Crystal record: Cs2NaTaSe4 (I-42m)

Cs2NaTaSe4 was built from K2NaNbSe4 (I-42m) by replacing K by Cs, then replacing Nb by Ta.

How was it computed?
Our DFT code relaxed the cell in r2SCAN, with our DFT code's soft PAW datasets, plane waves to 500 eV, Gaussian smearing of 0.02 eV. That geometry also served for the hybrid HSE06 (our DFT code). A copy was also relaxed with PBEsol (our DFT code) and LDA+SOC (VASP).

Computing times, on virtual CPUs of a shared AMD EPYC server
Method | k-points | One run
r2SCAN (our DFT code) | 4×4×4 | 54 s on 1 CPU
PBEsol (our DFT code) | 4×4×4 | 38 s on 1 CPU
LDA+SOC (VASP) | 4×4×4 | not given
SCAN (GPAW) | 4×4×4 | not given
r2SCANh (VASP) | 3×3×3 | not given
HSE06 (our DFT code) | 3×3×3 | 58 s on 2 CPUs
One run is the wall time to compute the 8-atom cell from scratch, at fixed geometry with those k-points, plus any analysis of its bands, orbitals and charges, which differs between methods.

What does the calculation predict?
Property | r2SCAN | HSE06 | PBEsol | LDA+SOC
Band gap (eV) | 2.43 | 2.94 | 2.03 | 1.86
Formation energy (eV/atom) | −1.301 | n/a | −1.054 | n/a
Volume per atom (Å³) | 35.61 | n/a | 33.87 | 31.91
Mean static permittivity | 7.5 | n/a | 8.2 | n/a
Bulk modulus (GPa) | n/a | n/a | 16 | n/a
Harmonic-mean electron mass (m_e) | 0.791 | n/a | 0.748 | n/a

In r2SCAN the gap is direct; the valence edge is mainly Se p; the conduction edge is mainly Ta d.

What is known of its stability?
At 0 K, r2SCAN finds no imaginary vibration at the zone centre, though the machine-learned potential MACE-MPA-0+D3(BJ) finds a vibration that is very soft or unstable.

Where are the atoms?
The crystal is tetragonal (I-42m). Its primitive cell in fractional coordinates:
a, b, c = 7.22, 7.22, 7.22 Å; α, β, γ = 105.37°, 105.37°, 118.02°
Na 0 0 0
Cs 0 0.5 0.5
Cs 0.5 0 0.5
Se 0.462 0.1501 0
Se 0.8499 0.8499 0.312
Se 0.1501 0.462 0
Se 0.538 0.538 0.688
Ta 0.5 0.5 0